Relaxed structures from a DFT study of Gd on Si's site in SiC (F-43m)

They can include metastable forms, forms that only their symmetry keeps from distorting, and reference structures, such as a clean host or a free molecule. Many lattices were held, and may come from another functional.

A supercell with the defect (32 C, 1 Gd and 31 Si atoms, charge -1), relaxed in r2SCAN:
64
Lattice="0 8.7081 0 -8.7081 0 0 0 0 8.7081" pbc="T T T"
Si -4.354 0.001 0
Gd 0 0.002 0
Si -6.498 2.212 0.03
Si -4.354 4.356 0
Si 0 4.356 0
Si -2.211 6.499 0.03
C -3.262 1.089 1.088
C -5.412 3.297 1.091
C -1.088 3.264 1.088
C -7.62 5.447 1.088
C -3.296 5.414 1.091
C -5.446 7.622 1.088
C -7.432 1.278 1.276
C -1.276 7.433 1.276
Si -6.498 0.031 2.21
Si -8.679 2.212 2.21
Si -4.351 2.182 2.18
Si -6.528 4.359 2.18
Si -2.181 4.352 2.18
Si -4.357 6.529 2.18
Si -0.03 6.499 2.21
Si -2.211 8.68 2.21
C -5.412 1.093 3.296
C -1.088 1.089 3.262
C -7.617 3.297 3.296
C -3.267 3.268 3.267
C -5.441 5.443 3.267
C -1.092 5.414 3.296
C -7.62 7.622 3.262
C -3.296 7.618 3.296
Si -4.354 0.001 4.354
Si 0 0.001 4.354
Si -6.528 2.182 4.357
Si -2.181 2.182 4.351
Si -4.354 4.356 4.354
Si 0 4.356 4.354
Si -6.528 6.529 4.351
Si -2.181 6.529 4.357
C -7.62 1.089 5.446
C -3.296 1.093 5.412
C -5.441 3.268 5.441
C -1.092 3.297 5.412
C -7.617 5.414 5.412
C -3.267 5.443 5.441
C -5.412 7.618 5.412
C -1.088 7.622 5.446
Si -2.211 0.031 6.497
Si -4.357 2.182 6.528
Si -0.03 2.212 6.498
Si -6.528 4.353 6.528
Si -2.181 4.359 6.528
Si -8.679 6.499 6.498
Si -4.351 6.529 6.528
Si -6.498 8.68 6.498
C -1.277 1.278 7.432
C -7.432 7.433 7.432
C -5.446 1.089 7.62
C -7.62 3.264 7.62
C -3.296 3.297 7.617
C -5.412 5.414 7.617
C -1.088 5.447 7.62
C -3.262 7.622 7.62
Si -2.211 2.212 8.678
Si -6.498 6.499 8.678

A supercell with the defect (108 C, 1 Gd and 107 Si atoms, charge -1), relaxed in r2SCAN:
216
Lattice="0 13.0622 0 -13.0622 0 0 0 0 13.0622" pbc="T T T"
Si -8.711 0 0
Si -4.351 0 0
Gd 0 0 0
Si -10.845 2.217 0.032
Si -6.531 2.179 0
Si -8.688 4.374 0.002
Si 0 4.351 0
Si -10.883 6.531 0
Si -6.531 6.531 0
Si -2.179 6.531 0
Si -4.374 8.688 0.002
Si 0 8.712 0
Si -2.217 10.845 0.032
Si -6.531 10.884 0
C -7.619 1.09 1.09
C -3.264 1.088 1.088
C -9.75 3.312 1.094
C -5.446 3.27 1.091
C -1.088 3.264 1.088
C -11.972 5.443 1.09
C -3.27 5.446 1.091
C -7.608 5.454 1.092
C -9.793 7.616 1.091
C -5.454 7.608 1.092
C -1.09 7.619 1.09
C -11.975 9.798 1.088
C -7.617 9.792 1.091
C -3.312 9.75 1.094
C -9.799 11.974 1.088
C -5.443 11.972 1.09
C -11.778 1.284 1.285
C -1.285 11.778 1.285
Si -10.845 0.032 2.217
Si -6.531 0 2.179
Si -13.03 2.217 2.217
Si -8.698 2.186 2.186
Si -4.353 2.176 2.176
Si -10.876 4.364 2.186
Si -6.53 4.358 2.18
Si -2.176 4.353 2.176
Si -8.705 6.533 2.18
Si -4.357 6.53 2.18
Si 0 6.531 2.179
Si -10.886 8.709 2.176
Si -6.532 8.705 2.18
Si -2.186 8.699 2.186
Si -0.032 10.845 2.217
Si -8.709 10.886 2.176
Si -4.364 10.876 2.186
Si -2.217 13.03 2.217
C -9.75 1.094 3.312
C -5.446 1.091 3.27
C -1.088 1.088 3.264
C -11.969 3.312 3.312
C -7.613 3.273 3.273
C -3.267 3.266 3.267
C -9.789 5.45 3.273
C -5.443 5.443 3.269
C -1.091 5.446 3.27
C -11.971 7.616 3.27
C -7.619 7.619 3.269
C -3.273 7.612 3.273
C -9.796 9.796 3.267
C -5.45 9.789 3.273
C -1.094 9.75 3.312
C -11.975 11.974 3.264
C -7.617 11.971 3.27
C -3.312 11.968 3.312
Si -8.688 0.002 4.374
Si 0 0 4.351
Si -10.876 2.186 4.364
Si -6.53 2.18 4.358
Si -2.176 2.176 4.353
Si -13.06 4.374 4.374
Si -8.705 4.358 4.357
Si -4.354 4.354 4.354
Si -10.882 6.533 4.358
Si -6.531 6.531 4.356
Si -2.18 6.53 4.358
Si -8.708 8.708 4.354
Si -4.357 8.705 4.357
Si -0.002 8.688 4.374
Si -10.886 10.886 4.353
Si -6.532 10.882 4.358
Si -2.186 10.876 4.364
Si -4.374 13.061 4.374
C -11.972 1.09 5.443
C -3.27 1.091 5.446
C -9.789 3.273 5.45
C -5.443 3.269 5.443
C -1.091 3.27 5.446
C -7.618 5.445 5.445
C -3.269 5.443 5.443
C -9.793 7.619 5.443
C -5.445 7.617 5.445
C -11.971 9.792 5.446
C -7.619 9.793 5.443
C -3.273 9.789 5.45
C -9.793 11.971 5.446
C -1.09 11.972 5.443
C -7.608 1.091 5.454
C -11.971 5.454 5.454
C -1.092 7.608 5.454
C -5.454 11.971 5.454
Si -10.883 0 6.531
Si -6.531 0 6.531
Si -2.179 0 6.531
Si -8.705 2.18 6.532
Si -4.357 2.18 6.53
Si 0 2.179 6.531
Si -10.882 4.358 6.532
Si -6.531 4.356 6.531
Si -2.18 4.358 6.53
Si -8.706 6.531 6.531
Si -4.356 6.531 6.531
Si 0 6.531 6.531
Si -10.882 8.705 6.53
Si -6.531 8.707 6.531
Si -2.18 8.705 6.532
Si -8.705 10.882 6.53
Si -4.357 10.882 6.532
Si 0 10.884 6.531
C -9.793 1.091 7.616
C -5.454 1.091 7.608
C -1.09 1.09 7.619
C -11.971 3.27 7.616
C -7.619 3.269 7.619
C -3.273 3.273 7.613
C -9.793 5.443 7.619
C -5.445 5.445 7.618
C -1.092 5.454 7.608
C -11.971 7.608 7.608
C -7.618 7.617 7.618
C -3.269 7.619 7.619
C -9.789 9.789 7.613
C -5.443 9.793 7.619
C -1.091 9.792 7.616
C -11.972 11.972 7.619
C -7.608 11.971 7.608
C -3.27 11.971 7.616
Si -4.374 0.002 8.688
Si 0 0 8.711
Si -10.886 2.176 8.709
Si -6.532 2.18 8.705
Si -2.186 2.186 8.698
Si -8.708 4.354 8.708
Si -4.357 4.358 8.705
Si -0.002 4.374 8.688
Si -10.882 6.53 8.705
Si -6.531 6.531 8.706
Si -2.18 6.533 8.705
Si -13.06 8.688 8.688
Si -8.705 8.705 8.705
Si -4.354 8.708 8.708
Si -10.876 10.876 8.698
Si -6.53 10.882 8.705
Si -2.176 10.886 8.709
Si -8.688 13.061 8.688
C -11.975 1.088 9.799
C -7.617 1.091 9.793
C -3.312 1.094 9.75
C -9.796 3.266 9.796
C -5.45 3.273 9.789
C -1.094 3.312 9.75
C -11.971 5.446 9.793
C -7.619 5.443 9.793
C -3.273 5.45 9.789
C -9.789 7.612 9.789
C -5.443 7.619 9.793
C -1.091 7.616 9.793
C -11.969 9.75 9.75
C -7.613 9.789 9.789
C -3.267 9.796 9.796
C -9.75 11.968 9.75
C -5.446 11.971 9.793
C -1.088 11.974 9.799
Si -2.217 0.032 10.845
Si -0.032 2.217 10.845
Si -13.03 10.845 10.845
Si -10.845 13.03 10.845
Si -6.531 0 10.883
Si -8.709 2.176 10.886
Si -4.364 2.186 10.876
Si -10.886 4.353 10.886
Si -6.532 4.358 10.882
Si -2.186 4.364 10.876
Si -8.705 6.53 10.882
Si -4.357 6.533 10.882
Si 0 6.531 10.883
Si -10.876 8.699 10.876
Si -6.53 8.705 10.882
Si -2.176 8.709 10.886
Si -8.698 10.876 10.876
Si -4.353 10.886 10.886
C -1.285 1.284 11.778
C -11.778 11.778 11.778
C -9.799 1.088 11.975
C -5.443 1.09 11.972
C -11.975 3.264 11.975
C -7.617 3.27 11.971
C -3.312 3.312 11.969
C -9.793 5.446 11.971
C -1.09 5.443 11.972
C -5.454 5.454 11.971
C -11.972 7.619 11.972
C -7.608 7.608 11.971
C -3.27 7.616 11.971
C -9.75 9.75 11.969
C -5.446 9.792 11.971
C -1.088 9.798 11.975
C -7.619 11.972 11.972
C -3.264 11.974 11.975
Si -2.217 2.217 13.03
Si -10.845 10.845 13.03
Si -4.374 4.374 13.06
Si -8.688 8.688 13.06

A supercell with the defect (32 C, 1 Gd and 31 Si atoms, charge -1), relaxed in HSE06 with r2SCAN's correction to the forces for the k-mesh:
64
Lattice="0 8.6873 0 -8.6873 0 0 0 0 8.6873" pbc="T T T"
Si -6.481 2.206 0.028
Si -4.343 4.345 -0.001
Si -2.204 6.483 0.027
C -3.255 1.085 1.086
C -5.401 3.287 1.09
C -1.086 3.254 1.086
C -7.603 5.432 1.086
C -3.289 5.399 1.09
C -5.434 7.601 1.086
C -7.418 1.269 1.271
C -1.271 7.417 1.271
Si -6.481 0.029 2.205
Si -8.658 2.206 2.205
Si -4.34 2.176 2.174
Si -6.511 4.347 2.174
Si -2.174 4.342 2.174
Si -4.345 6.513 2.174
Si -0.027 6.483 2.204
Si -2.204 8.66 2.204
C -5.4 1.088 3.289
C -1.086 1.085 3.256
C -7.599 3.287 3.289
C -3.26 3.258 3.26
C -5.429 5.428 3.26
C -1.09 5.399 3.289
C -7.603 7.601 3.256
C -3.289 7.598 3.289
Si -8.686 0.001 4.343
Si -4.343 0.001 4.343
Si -6.511 2.176 4.345
Si -2.174 2.176 4.34
Si -4.343 4.345 4.343
Si 0.001 4.345 4.343
Si -6.511 6.513 4.34
Si -2.174 6.513 4.345
C -7.603 1.085 5.434
C -3.289 1.088 5.401
C -5.429 3.258 5.429
C -1.09 3.287 5.401
C -7.599 5.399 5.401
C -3.26 5.427 5.429
C -5.401 7.597 5.401
C -1.086 7.601 5.434
Si -2.205 0.029 6.481
Si -4.345 2.176 6.511
Si -0.028 2.206 6.481
Si -6.511 4.342 6.511
Si -2.174 4.347 6.511
Si -8.658 6.483 6.481
Si -4.34 6.513 6.511
Si -6.481 8.66 6.481
C -1.271 1.269 7.418
C -7.418 7.416 7.418
C -5.434 1.085 7.603
C -7.603 3.253 7.603
C -3.289 3.287 7.599
C -5.401 5.399 7.599
C -1.087 5.432 7.603
C -3.256 7.601 7.603
Gd -8.686 0.002 8.686
Si -4.343 0.001 8.686
Si -2.205 2.206 8.658
Si -8.686 4.345 8.686
Si -6.481 6.483 8.658

A supercell with the defect (32 C, 1 Gd and 31 Si atoms, charge -1), relaxed in PBEsol with r2SCAN's correction to the forces for the k-mesh:
64
Lattice="0 8.7165 0 -8.7165 0 0 0 0 8.7165" pbc="T T T"
Si -4.358 0.001 -0.001
Si -6.502 2.214 0.025
Si 0.001 4.359 -0.001
Si -2.21 6.507 0.023
C -3.268 1.088 1.091
C -5.419 3.297 1.094
C -1.091 3.264 1.091
C -7.628 5.449 1.091
C -3.298 5.419 1.093
C -5.452 7.626 1.091
C -7.442 1.275 1.279
C -1.272 7.444 1.272
Si -6.503 0.024 2.212
Si -8.692 2.213 2.212
Si -4.356 2.183 2.182
Si -6.533 4.36 2.182
Si -2.181 4.358 2.181
Si -4.358 6.535 2.181
Si -0.023 6.507 2.21
Si -2.21 8.693 2.21
C -5.42 1.091 3.299
C -1.091 1.088 3.268
C -7.626 3.297 3.299
C -3.271 3.269 3.271
C -5.447 5.446 3.271
C -1.093 5.419 3.298
C -7.628 7.626 3.268
C -3.298 7.624 3.298
Si -4.357 0.001 4.357
Si 0.001 0.001 4.358
Si -6.533 2.183 4.359
Si -2.182 2.183 4.356
Si -8.715 4.36 4.357
Si -4.357 4.359 4.357
Si -6.533 6.535 4.356
Si -2.181 6.535 4.358
C -3.299 1.091 5.42
C -5.448 3.269 5.448
C -1.094 3.297 5.419
C -7.626 5.417 5.42
C -3.271 5.446 5.447
C -5.419 7.623 5.419
C -7.629 1.088 5.452
C -1.091 7.626 5.452
Si -2.212 0.024 6.503
Si -4.359 2.183 6.533
Si -0.025 2.214 6.502
Si -6.533 4.357 6.533
Si -2.182 4.36 6.533
Si -8.692 6.504 6.503
Si -4.356 6.535 6.533
Si -6.503 8.692 6.503
C -1.279 1.275 7.442
C -7.442 7.438 7.442
C -5.452 1.088 7.629
C -7.629 3.264 7.629
C -3.299 3.297 7.626
C -5.42 5.417 7.626
C -1.091 5.449 7.628
C -3.268 7.626 7.628
Gd -8.711 0.006 8.711
Si -2.212 2.213 8.692
Si -4.357 4.36 8.715
Si -6.503 6.504 8.692
